Relaxed structures: KNaPH

Films of KNaPH with (11-20) faces were cut to different thicknesses. Each has the bulk's composition, and bare surfaces. Indices refer to the conventional cell of the ordered crystal (P3m1). The in-plane lattice was held at the bulk's, and all atoms relaxed.

KNaPH (P3m1), relaxed in r2SCAN+D3(BJ)-ATM:
{"group": "P3m1", "cell": {"a": 4.933, "c": 4.254}, "sites": [["H", "1a", 0, 0, 0.1687], ["K", "1b", "1/3", "2/3", 0.0035], ["Na", "1c", "2/3", "1/3", 0.514], ["P", "1a", 0, 0, 0.5075]]}

The (11-20) surface of KNaPH (P3m1), 7.4 Å film, relaxed in HSE06:
12
Lattice="8.6157 0 0 0 4.3425 0 0 0 17.9505" pbc="T T F"
K 5.066 3.972 5.816
H 7.431 0.479 6.297
P 7.118 1.832 6.656
Na 1.27 1.757 7.209
Na 5.158 1.68 8.975
H 2.778 2.718 8.975
K 7.806 3.942 8.975
P 2.798 4.158 8.975
Na 1.27 1.757 10.742
P 7.118 1.832 11.295
H 7.431 0.479 11.654
K 5.066 3.972 12.135

The (11-20) surface of KNaPH (P3m1), 7.4 Å film, relaxed in PBEsol:
12
Lattice="8.5745 0 0 0 4.2058 0 0 0 17.9505" pbc="T T F"
K 5.016 3.865 5.82
H 7.387 0.41 6.335
P 7.083 1.791 6.661
Na 1.281 1.761 7.194
Na 5.124 1.667 8.975
H 2.806 2.529 8.975
K 7.778 3.845 8.975
P 2.781 3.984 8.975
Na 1.281 1.761 10.756
P 7.083 1.791 11.289
H 7.387 0.41 11.616
K 5.016 3.865 12.131

The (11-20) surface of KNaPH (P3m1), 7.4 Å film, relaxed in r2SCAN:
12
Lattice="8.6021 0 0 0 4.3186 0 0 0 17.9505" pbc="T T F"
K 5.06 3.956 5.78
H 7.418 0.462 6.348
P 7.106 1.826 6.657
Na 1.284 1.782 7.211
Na 5.121 1.705 8.975
H 2.785 2.645 8.975
K 7.782 3.936 8.975
P 2.79 4.084 8.975
Na 1.284 1.782 10.739
P 7.106 1.826 11.294
H 7.418 0.462 11.602
K 5.06 3.956 12.17

The (11-20) surface of KNaPH (P3m1), 7.4 Å film, relaxed in r2SCAN+D3(BJ)-ATM:
12
Lattice="8.5445 0 0 0 4.2538 0 0 0 17.9505" pbc="T T F"
K 4.987 3.906 5.803
H 7.358 0.434 6.361
P 7.064 1.805 6.655
Na 1.288 1.767 7.211
Na 5.101 1.699 8.975
H 2.786 2.574 8.975
K 7.743 3.886 8.975
P 2.787 4.011 8.975
Na 1.288 1.767 10.739
P 7.064 1.805 11.295
H 7.358 0.434 11.589
K 4.987 3.906 12.148

The (11-20) surface of KNaPH (P3m1), 9.9 Å film, relaxed in HSE06:
16
Lattice="8.6157 0 0 0 4.3425 0 0 0 20.4257" pbc="T T F"
K 4.815 4.075 6.351
H 7.362 0.509 6.502
Na 1.099 2.363 6.567
P 7.076 1.891 6.769
H 2.877 1.157 8.68
P 2.842 2.598 8.737
K 8.476 4.292 9.02
Na 5.66 2.168 9.175
Na 1.352 2.168 11.251
K 4.168 4.292 11.406
H 7.185 1.157 11.745
P 7.15 2.598 11.689
P 2.768 1.891 13.657
H 3.054 0.509 13.924
Na 5.407 2.363 13.858
K 0.507 4.075 14.075

The (11-20) surface of KNaPH (P3m1), 9.9 Å film, relaxed in PBEsol:
16
Lattice="8.5745 0 0 0 4.2058 0 0 0 20.4257" pbc="T T F"
H 7.272 0.62 6.505
Na 1.126 2.247 6.486
K 4.708 4.14 6.501
P 7.048 2.026 6.799
H 2.861 0.832 8.728
P 2.847 2.291 8.707
K 8.482 4.181 8.963
Na 5.67 2.114 9.216
Na 1.383 2.114 11.21
K 4.195 4.181 11.462
H 7.148 0.832 11.698
P 7.134 2.291 11.719
P 2.761 2.026 13.627
H 2.984 0.62 13.921
Na 5.414 2.247 13.94
K 0.421 4.14 13.925

The (11-20) surface of KNaPH (P3m1), 9.9 Å film, relaxed in r2SCAN:
16
Lattice="8.6021 0 0 0 4.3186 0 0 0 20.4257" pbc="T T F"
H 7.324 0.63 6.516
Na 1.116 2.302 6.51
K 4.75 4.192 6.453
P 7.064 2.016 6.786
H 2.88 0.964 8.725
P 2.845 2.406 8.721
K 8.494 4.279 8.984
Na 5.67 2.159 9.202
Na 1.369 2.159 11.224
K 4.193 4.279 11.442
H 7.181 0.964 11.701
P 7.146 2.406 11.704
P 2.763 2.016 13.64
H 3.023 0.63 13.909
Na 5.417 2.302 13.916
K 0.449 4.192 13.973

The (11-20) surface of KNaPH (P3m1), 9.9 Å film, relaxed in r2SCAN+D3(BJ)-ATM:
16
Lattice="8.5445 0 0 0 4.2538 0 0 0 20.4257" pbc="T T F"
K 4.707 4.071 6.422
Na 1.087 2.421 6.53
H 7.286 0.505 6.584
P 7.02 1.903 6.772
H 2.848 0.946 8.715
P 2.82 2.386 8.743
K 8.461 0.022 9.052
Na 5.644 2.155 9.172
Na 1.372 2.155 11.254
K 4.189 0.022 11.374
H 7.12 0.946 11.71
P 7.093 2.386 11.683
P 2.748 1.903 13.654
H 3.014 0.505 13.842
Na 5.36 2.421 13.896
K 0.435 4.071 14.004

The (11-20) surface of KNaPH (P3m1), 12.4 Å film, relaxed in HSE06:
20
Lattice="8.6157 0 0 0 4.3425 0 0 0 22.9009" pbc="T T F"
K 4.779 3.147 6.04
P 7.085 0.877 6.653
Na 0.351 2.963 6.682
H 6.904 4.209 7.668
H 2.959 1.354 8.758
P 2.899 2.791 8.802
Na 5.847 2.325 8.918
K 0.348 0.584 9.291
K 4.568 0.248 11.45
H 7.325 1.191 11.45
P 7.325 2.633 11.45
Na 1.722 2.715 11.45
K 0.348 0.584 13.609
Na 5.847 2.325 13.982
H 2.959 1.354 14.143
P 2.899 2.791 14.099
H 6.904 4.209 15.233
P 7.085 0.877 16.248
Na 0.351 2.963 16.219
K 4.779 3.147 16.861

The (11-20) surface of KNaPH (P3m1), 12.4 Å film, relaxed in PBEsol:
20
Lattice="8.5745 0 0 0 4.2058 0 0 0 22.9009" pbc="T T F"
K 4.756 3.09 6.046
P 7.057 0.913 6.672
Na 0.506 2.863 6.668
H 7.008 3.859 7.404
H 2.904 1.263 8.754
P 2.852 2.717 8.8
Na 5.79 2.313 8.93
K 0.25 0.567 9.309
K 4.492 0.326 11.45
H 7.222 1.162 11.45
Na 1.683 2.647 11.45
P 7.246 2.619 11.45
K 0.25 0.567 13.592
Na 5.79 2.313 13.971
H 2.904 1.263 14.147
P 2.852 2.717 14.101
H 7.008 3.859 15.497
P 7.057 0.913 16.229
Na 0.506 2.863 16.233
K 4.756 3.09 16.855

The (11-20) surface of KNaPH (P3m1), 12.4 Å film, relaxed in r2SCAN:
20
Lattice="8.6021 0 0 0 4.3186 0 0 0 22.9009" pbc="T T F"
K 4.773 3.124 6.026
P 7.077 0.888 6.674
Na 0.424 2.929 6.691
H 6.992 4.04 7.517
H 2.936 1.341 8.774
P 2.87 2.778 8.806
Na 5.821 2.367 8.918
K 0.298 0.581 9.316
K 4.525 0.328 11.45
H 7.269 1.235 11.45
Na 1.694 2.716 11.45
P 7.287 2.675 11.45
K 0.298 0.581 13.584
Na 5.821 2.367 13.983
H 2.936 1.341 14.126
P 2.87 2.778 14.095
H 6.992 4.04 15.384
P 7.077 0.888 16.227
Na 0.424 2.929 16.21
K 4.773 3.124 16.875

The (11-20) surface of KNaPH (P3m1), 12.4 Å film, relaxed in r2SCAN+D3(BJ)-ATM:
20
Lattice="8.5445 0 0 0 4.2538 0 0 0 22.9009" pbc="T T F"
K 4.723 3.076 6.042
P 7.032 0.882 6.701
Na 0.47 2.883 6.717
H 6.973 3.921 7.474
H 2.917 1.297 8.792
P 2.847 2.733 8.82
Na 5.779 2.37 8.929
K 0.273 0.573 9.338
K 4.475 0.372 11.45
H 7.193 1.22 11.45
Na 1.674 2.686 11.45
P 7.225 2.658 11.45
K 0.273 0.573 13.563
Na 5.779 2.37 13.972
H 2.917 1.297 14.109
P 2.847 2.733 14.081
H 6.973 3.921 15.427
P 7.032 0.882 16.2
Na 0.47 2.883 16.184
K 4.723 3.076 16.859

The (11-20) surface of KNaPH (P3m1), 14.9 Å film, relaxed in HSE06:
24
Lattice="8.6157 0 0 0 4.3425 0 0 0 25.3762" pbc="T T F"
K 5.127 3.987 5.962
H 7.493 0.487 6.538
P 7.179 1.848 6.864
Na 1.351 1.912 7.283
P 2.868 4.169 8.84
Na 5.187 1.733 9.008
H 2.835 2.76 9.142
K 7.947 3.961 9.158
Na 1.604 1.667 11.059
H 7.086 0.361 11.602
P 7.122 1.796 11.594
K 4.509 3.899 11.854
K 0.201 3.899 13.522
H 2.778 0.361 13.774
P 2.814 1.796 13.783
Na 5.912 1.667 14.317
H 7.143 2.76 16.234
K 3.64 3.961 16.218
Na 0.879 1.733 16.368
P 7.176 4.169 16.537
Na 5.659 1.912 18.093
P 2.871 1.848 18.512
H 3.185 0.487 18.838
K 0.819 3.987 19.414

The (11-20) surface of KNaPH (P3m1), 14.9 Å film, relaxed in PBEsol:
24
Lattice="8.5745 0 0 0 4.2058 0 0 0 25.3762" pbc="T T F"
K 5.068 3.879 5.991
H 7.44 0.414 6.585
P 7.142 1.803 6.878
Na 1.351 1.85 7.249
P 2.855 4.016 8.857
Na 5.17 1.714 9.028
H 2.837 2.578 9.096
K 7.926 3.855 9.18
Na 1.612 1.675 11.043
H 7.049 0.313 11.604
P 7.083 1.765 11.593
K 4.49 3.816 11.864
K 0.203 3.816 13.512
H 2.762 0.313 13.772
P 2.796 1.765 13.783
Na 5.899 1.675 14.333
K 3.638 3.855 16.196
Na 0.883 1.714 16.348
H 7.124 2.578 16.28
P 7.142 4.016 16.519
Na 5.638 1.85 18.127
P 2.854 1.803 18.498
H 3.152 0.414 18.791
K 0.78 3.879 19.386

The (11-20) surface of KNaPH (P3m1), 14.9 Å film, relaxed in r2SCAN:
24
Lattice="8.6021 0 0 0 4.3186 0 0 0 25.3762" pbc="T T F"
K 5.12 3.968 5.935
H 7.477 0.468 6.582
P 7.167 1.837 6.866
Na 1.361 1.886 7.282
P 2.863 4.11 8.854
Na 5.159 1.751 9.01
H 2.833 2.698 9.135
K 7.923 3.946 9.168
Na 1.613 1.695 11.04
H 7.076 0.362 11.602
P 7.109 1.796 11.591
K 4.513 3.904 11.873
K 0.212 3.904 13.503
H 2.775 0.362 13.774
P 2.808 1.796 13.785
Na 5.914 1.695 14.336
H 7.134 2.698 16.241
K 3.622 3.946 16.208
Na 0.858 1.751 16.366
P 7.164 4.11 16.522
Na 5.662 1.886 18.094
P 2.866 1.837 18.511
H 3.176 0.468 18.794
K 0.819 3.968 19.441

The (11-20) surface of KNaPH (P3m1), 14.9 Å film, relaxed in r2SCAN+D3(BJ)-ATM:
24
Lattice="8.5445 0 0 0 4.2538 0 0 0 25.3762" pbc="T T F"
K 5.046 3.915 5.97
H 7.412 0.437 6.615
P 7.117 1.813 6.884
Na 1.355 1.85 7.295
P 2.845 4.039 8.885
Na 5.134 1.74 9.038
H 2.821 2.622 9.131
K 7.882 3.894 9.189
Na 1.608 1.697 11.043
H 7.036 0.346 11.609
P 7.066 1.778 11.596
K 4.488 3.863 11.879
K 0.216 3.863 13.498
H 2.764 0.346 13.767
P 2.793 1.778 13.78
Na 5.88 1.697 14.333
H 7.093 2.622 16.245
K 3.61 3.894 16.187
Na 0.862 1.74 16.338
P 7.118 4.039 16.491
Na 5.628 1.85 18.081
P 2.845 1.813 18.493
H 3.139 0.437 18.761
K 0.774 3.915 19.406
